Crystal record: EuNi2Ga3 (Cmcm)

The starting structure is Materials Project mp-1102481.

Method
VASP relaxed the atoms and the lattice in PBE+U, with PBE PAW potentials (Ni_pv, Ga_d, Eu), a 520 eV cutoff, Gaussian smearing of 0.1 eV, U = 6 eV on Eu f and 4×4×5 k-points along the computed cell's own vectors. The spins are collinear and spin–orbit coupling is left out, so no moment has an orbital part. An atom's moment is the part within a sphere round it, so the atoms' moments needn't add up to the cell's. In a test, a search of spin orders like the one below ended with antiparallel spins for three in four known antiferromagnets, and with parallel ones for seven in eight ferromagnets.

Computing times, on virtual CPUs of a shared server
Method | k-points | Work | Runs | Total CPU time
PBE+U (VASP) | 4×4×5 | 1 cell of 12 atoms, relaxed | 4 | 8.9 h
A total includes any relaxation, mostly from another method's geometry, and further runs for band edges, spin states, other properties or references, whose cells and meshes can differ.

The PBE+U formation energy is against the pure elements, each relaxed by the same method, and has no fitted corrections. In a test on known compounds, such values lay typically 0.05 eV per atom from measured enthalpies, and over 0.18 in one case of ten. It doesn't show whether the crystal is stable against other compounds.

Results
Property | Method and value
Net spin moment of the 12-atom cell | PBE+U gives 14.24 μB
Formation energy | PBE+U gives −0.492 eV/atom
Volume | PBE+U gives 17.15 Å³ per atom

In PBE+U the state given has parallel spins, and no gap or one of under 0.1 eV. Its spins started with sizes of 1.5 μB on Ni and 7 μB on Eu. The crystal was first relaxed from a start with the spin of Eu opposed to those of the 3d metals, and two other patterns of signs were then tried at that geometry. The first state is the one given. The nearest other had antiparallel spins that cancel, and lay 7 meV per atom of Eu above it. So small a difference leaves the true order open. The relaxation kept the symmetry of the atoms and their starting spins. Any distortions of under 0.02 Å were then averaged out.

Structure
The crystal is orthorhombic (Cmcm). Its 12-atom cell in POSCAR format:
EuNi2Ga3
1.0
5.0804 -3.9276 0
5.0804 3.9276 0
0 0 5.1558
Ni Ga Eu
4 6 2
Direct
0.2031 0.2031 0.5
0.2031 0.2031 0
0.7969 0.7969 0.5
0.7969 0.7969 0
0.9385 0.0615 0.25
0.0615 0.9385 0.75
0.5279 0.0876 0.25
0.0876 0.5279 0.75
0.4721 0.9124 0.75
0.9124 0.4721 0.25
0.344 0.656 0.25
0.656 0.344 0.75

Spin moments in μB, in the same order of atoms:
PBE+U: −0.01 −0.01 −0.01 −0.01 −0.01 −0.01 0.00 0.00 0.00 0.00 6.73 6.73